Relaxed structures: LaTiAlGe2

Films of LaTiAlGe2 with (100) faces were cut to different thicknesses. Each has the bulk's composition, and bare surfaces. The in-plane lattice was held at the bulk's, and all atoms relaxed.

The (100) surface of LaTiAlGe2 (I-4m2), 4.1 Å film, relaxed in r2SCAN:
10
Lattice="12.0272 0 0 0 4.1105 0 0 0 15.0339" pbc="T T F"
Ge 2.258 2.055 5.552
Ti 3.608 0 6.171
Ge 9.739 2.055 6.352
La 0.061 0 6.689
Al 8.388 0 6.928
Al 2.374 2.055 8.106
La 6.075 2.055 8.345
Ge 3.725 0 8.682
Ti 9.622 2.055 8.863
Ge 8.271 0 9.482

The (100) surface of LaTiAlGe2 (I-4m2), 4.1 Å film, relaxed in PBEsol:
10
Lattice="11.921 0 0 0 4.0677 0 0 0 15.0339" pbc="T T F"
Ge 2.207 2.034 5.602
Ti 3.567 0 6.233
Ge 9.696 2.034 6.284
La 0.045 0 6.765
Al 8.326 0 6.893
Al 2.366 2.034 8.141
La 6.006 2.034 8.269
Ge 3.735 0 8.75
Ti 9.528 2.034 8.801
Ge 8.168 0 9.432

The (100) surface of LaTiAlGe2 (I-4m2), 6.1 Å film, relaxed in r2SCAN:
15
Lattice="12.0272 0 0 0 4.1105 0 0 0 17.0677" pbc="T T F"
Al 8.955 0 6.299
Ge 1.393 2.055 6.374
Ge 10.51 2.055 6.438
La 6.258 2.055 6.527
Ti 2.835 0 6.79
Ge 4.797 0 8.534
Ge 7.528 0 8.534
La 11.961 0 8.534
Al 2.938 2.055 8.534
Ti 9.094 2.055 8.534
Ti 2.835 0 10.278
La 6.258 2.055 10.54
Ge 10.51 2.055 10.629
Ge 1.393 2.055 10.693
Al 8.955 0 10.768

The (100) surface of LaTiAlGe2 (I-4m2), 6.1 Å film, relaxed in PBEsol:
15
Lattice="11.921 0 0 0 4.0677 0 0 0 17.0677" pbc="T T F"
Al 8.905 0 6.35
Ge 1.329 2.034 6.375
Ge 10.495 2.034 6.471
La 6.141 2.034 6.57
Ti 2.823 0 6.774
Ge 4.747 0 8.534
Ge 7.43 0 8.534
La 11.872 0 8.534
Al 2.908 2.034 8.534
Ti 9.026 2.034 8.534
Ti 2.823 0 10.294
La 6.141 2.034 10.498
Ge 10.495 2.034 10.597
Al 8.905 0 10.718
Ge 1.329 2.034 10.693

The (100) surface of LaTiAlGe2 (I-4m2), 8.1 Å film, relaxed in r2SCAN:
20
Lattice="12.0272 0 0 0 4.1105 0 0 0 19.1016" pbc="T T F"
Ge 1.508 2.055 6.274
Al 8.847 0 6.409
Ti 2.907 0 6.554
La 6.433 2.055 6.555
Ge 10.242 2.055 6.602
La 11.926 0 8.252
Ge 4.798 0 8.368
Al 3.052 2.055 8.36
Ge 7.426 0 8.666
Ti 9.011 2.055 8.879
Ti 2.997 0 10.222
Ge 1.413 2.055 10.435
Al 9.066 0 10.742
Ge 10.811 2.055 10.733
La 5.912 2.055 10.849
La 0.42 0 12.547
Ge 4.228 0 12.5
Ti 8.92 2.055 12.548
Al 2.834 2.055 12.692
Ge 7.522 0 12.828

The (100) surface of LaTiAlGe2 (I-4m2), 8.1 Å film, relaxed in PBEsol:
20
Lattice="11.921 0 0 0 4.0677 0 0 0 19.1016" pbc="T T F"
Ge 1.276 2.034 6.341
Al 8.86 0 6.419
La 6.365 2.034 6.548
Ti 2.771 0 6.564
Ge 10.338 2.034 6.645
Ge 4.746 0 8.306
La 11.829 0 8.432
Al 2.994 2.034 8.353
Ge 7.397 0 8.602
Ti 8.99 2.034 8.856
Ti 3.029 0 10.245
Ge 1.436 2.034 10.499
Al 8.954 0 10.749
La 5.869 2.034 10.669
Ge 10.707 2.034 10.796
Ge 4.378 0 12.456
Ti 8.731 2.034 12.538
La 0.405 0 12.554
Al 2.899 2.034 12.683
Ge 7.236 0 12.761

The (100) surface of LaTiAlGe2 (I-4m2), 10.2 Å film, relaxed in r2SCAN:
25
Lattice="12.0272 0 0 0 4.1105 0 0 0 21.1355" pbc="T T F"
Al 8.796 0 6.288
Ge 1.608 2.055 6.303
Ge 10.253 2.055 6.412
La 6.271 2.055 6.469
Ti 2.985 0 6.592
La 11.977 0 8.156
Ge 4.708 0 8.483
Ge 7.443 0 8.543
Al 3.009 2.055 8.522
Ti 9.048 2.055 8.675
Ti 2.988 0 10.568
Al 9.071 0 10.568
Ge 1.359 2.055 10.568
La 5.975 2.055 10.568
Ge 10.777 2.055 10.568
Ti 9.048 2.055 12.461
Ge 7.443 0 12.593
Al 3.009 2.055 12.614
Ge 4.708 0 12.652
La 11.977 0 12.98
Ti 2.985 0 14.544
La 6.271 2.055 14.666
Ge 10.253 2.055 14.724
Al 8.796 0 14.847
Ge 1.608 2.055 14.832

The (100) surface of LaTiAlGe2 (I-4m2), 10.2 Å film, relaxed in PBEsol:
25
Lattice="11.921 0 0 0 4.0677 0 0 0 21.1355" pbc="T T F"
Al 8.8 0 6.325
Ge 1.395 2.034 6.346
Ge 10.358 2.034 6.495
Ti 2.867 0 6.612
La 6.194 2.034 6.552
La 11.887 0 8.331
Ge 4.668 0 8.466
Ge 7.373 0 8.538
Al 2.964 2.034 8.508
Ti 8.988 2.034 8.664
Ti 3.005 0 10.568
Al 8.988 0 10.568
Ge 1.351 2.034 10.568
La 5.911 2.034 10.568
Ge 10.688 2.034 10.568
Ti 8.988 2.034 12.471
Ge 7.373 0 12.597
Al 2.964 2.034 12.628
Ge 4.668 0 12.67
La 11.887 0 12.804
Ti 2.867 0 14.523
La 6.194 2.034 14.583
Ge 10.358 2.034 14.641
Al 8.8 0 14.811
Ge 1.395 2.034 14.789
